B2CTe (P3m1)

B2CTe was modelled from B2CS (P3m1; itself made from BAs by substitution) by replacing S by Te.

Method
The geometry is from rev-vdW-DF2 (VASP, 520 eV cutoff) under symmetry constraints. Single-point runs followed with LAK (VASP).

Computing times, on virtual CPUs of a shared server
Method | k-points | One run
rev-vdW-DF2 (VASP) | 14×14×7 | 2.3 min on 1 CPU
LAK (VASP) | 14×14×7 | 8.6 min on 1 CPU
One run is the wall time to compute the 4-atom cell from scratch, at fixed geometry with those k-points, plus any analysis of its bands, orbitals and charges, which differs between methods.

The density of states is a broadened average over interpolated bands, and can be 20% or more from the value at the Fermi level itself. rev-vdW-DF2: This metal's phonons change too much with the k-mesh or smearing to give. The formation energy's elemental references include diamond-cubic C. The Fermi velocity is from interpolated bands, which at times puts it 10 to 20% too low.

Structure
The crystal is trigonal (P3m1). Its primitive cell in extended XYZ format, in Å:
4
Lattice="3.0812 0 0 -1.5406 2.6684 0 0 0 6.1752" pbc="T T T"
B 0 1.779 1.658
B 1.541 0.889 6.07
C 0 1.779 0.062
Te 1.541 0.889 3.016

Stability
At 0 K, rev-vdW-DF2 finds no imaginary vibration at the zone centre. In rev-vdW-DF2 it is unstable against its elements.

Properties
Method | Formation energy (eV/atom) | Volume per atom (Å³) | Density of states at E_F (states/eV per atom) | Mean Fermi velocity (10⁵ m/s)
rev-vdW-DF2 | 0.778 | 12.69 | 0.23 | 6.1
LAK | n/a | n/a | 0.20 | 6.7

It has no band gap in rev-vdW-DF2, and the states at the Fermi level are mainly B p and Te p.